Relaxed structures: AlRu

The amount of Sc in AlRu was varied, by putting it in place of one Al atom in cells of 54, 32 and 16 atoms. In each cell the atoms and the lattice relaxed.

Sc substituting for Al in AlRu (Pm-3m), 3.7% Sc, relaxed in PBEsol (VASP):
{"group": "Pm-3m", "cell": {"a": 8.951}, "sites": [["Al", "6e", 0, 0, 0.3325], ["Al", "8g", 0.3348, 0.3348, 0.3348], ["Al", "12i", 0, 0.3348, 0.3348], ["Ru", "1b", 0.5, 0.5, 0.5], ["Ru", "6f", 0.1671, 0.5, 0.5], ["Ru", "8g", 0.1714, 0.1714, 0.1714], ["Ru", "12j", 0.1664, 0.1664, 0.5], ["Sc", "1a", 0, 0, 0]]}

Sc substituting for Al in AlRu (Pm-3m), 6.25% Sc, relaxed in PBEsol (VASP):
{"group": "Fm-3m", "cell": {"a": 11.959}, "sites": [["Al", "4b", 0, 0, 0.5], ["Al", "8c", 0.25, 0.25, 0.25], ["Al", "24d", 0, 0.25, 0.25], ["Al", "24e", 0, 0, 0.2489], ["Ru", "32f", 0.1244, 0.1244, 0.3756], ["Ru", "32f", 0.1281, 0.1281, 0.1281], ["Sc", "4a", 0, 0, 0]]}

Sc substituting for Al in AlRu (Pm-3m), 12.5% Sc, relaxed in PBEsol (VASP):
{"group": "Pm-3m", "cell": {"a": 6.006}, "sites": [["Al", "1b", 0.5, 0.5, 0.5], ["Al", "3c", 0, 0.5, 0.5], ["Al", "3d", 0, 0, 0.5], ["Ru", "8g", 0.2555, 0.2555, 0.2555], ["Sc", "1a", 0, 0, 0]]}
